Relaxed structures: ZrPtSi

Films of ZrPtSi with (001) faces were cut to different thicknesses. Each has the bulk's composition, and bare surfaces. The in-plane lattice was held at the bulk's, and all atoms relaxed.

The (001) surface of ZrPtSi (Pnma), 3.8 Å film, relaxed in PBEsol (VASP):
6
Lattice="6.578 0 0 0 3.8911 0 0 0 15.6828" pbc="T T F"
Zr 0.202 2.918 6.743
Si 4.723 0.973 6.758
Pt 2.314 0.973 7.712
Pt 4.264 2.918 7.971
Zr 6.376 0.973 8.94
Si 1.855 2.918 8.925

The (001) surface of ZrPtSi (Pnma), 11.3 Å film, relaxed in PBEsol (VASP):
18
Lattice="6.578 0 0 0 3.8911 0 0 0 23.2175" pbc="T T F"
Zr 0.163 2.918 6.633
Si 4.663 0.973 6.813
Pt 2.245 0.973 7.416
Pt 4.304 2.918 8.314
Si 1.804 2.918 8.779
Zr 6.385 0.973 9.168
Zr 3.157 0.973 10.305
Si 5.029 2.918 10.676
Pt 0.942 2.918 11.106
Pt 5.636 0.973 12.112
Si 1.549 0.973 12.541
Zr 3.421 2.918 12.912
Zr 0.193 2.918 14.049
Si 4.774 0.973 14.439
Pt 2.274 0.973 14.904
Pt 4.333 2.918 15.801
Si 1.915 2.918 16.404
Zr 6.415 0.973 16.584
